Relaxed structures: Sc2GaN3

Biaxial strain was applied to Sc2GaN3 in the (0001) plane. Positive strain is tensile. Indices refer to the conventional cell of the ordered crystal (P-3m1). On the cubic axes of the simpler crystal in which Sc and Ga aren't told apart, (0001) is of the type {111}. The atoms and the rest of the lattice relaxed, so that the only stress is the imposed one.

Sc2GaN3 (P-3m1), -0.75% biaxial strain in the (0001) plane, relaxed in PBE (VASP):
{"group": "P-3m1", "cell": {"a": 3.137, "c": 7.613}, "sites": [["Ga", "1a", 0, 0, 0], ["N", "1b", 0, 0, 0.5], ["N", "2d", "1/3", "2/3", 0.1577], ["Sc", "2d", "1/3", "2/3", 0.6733]]}

Sc2GaN3 (P-3m1), -1.5% biaxial strain in the (0001) plane, relaxed in PBE (VASP):
{"group": "P-3m1", "cell": {"a": 3.113, "c": 7.638}, "sites": [["Ga", "1a", 0, 0, 0], ["N", "1b", 0, 0, 0.5], ["N", "2d", "1/3", "2/3", 0.1575], ["Sc", "2d", "1/3", "2/3", 0.6733]]}

Sc2GaN3 (P-3m1), -2.25% biaxial strain in the (0001) plane, relaxed in PBE (VASP):
{"group": "P-3m1", "cell": {"a": 3.09, "c": 7.664}, "sites": [["Ga", "1a", 0, 0, 0], ["N", "1b", 0, 0, 0.5], ["N", "2d", "1/3", "2/3", 0.1573], ["Sc", "2d", "1/3", "2/3", 0.6732]]}

Sc2GaN3 (P-3m1), -2.25% biaxial strain in the (0001) plane, other dimensions held, relaxed in PBE (VASP):
{"group": "P-3m1", "cell": {"a": 3.09, "c": 7.588}, "sites": [["Ga", "1a", 0, 0, 0], ["N", "1b", 0, 0, 0.5], ["N", "2d", "1/3", "2/3", 0.1572], ["Sc", "2d", "1/3", "2/3", 0.6734]]}
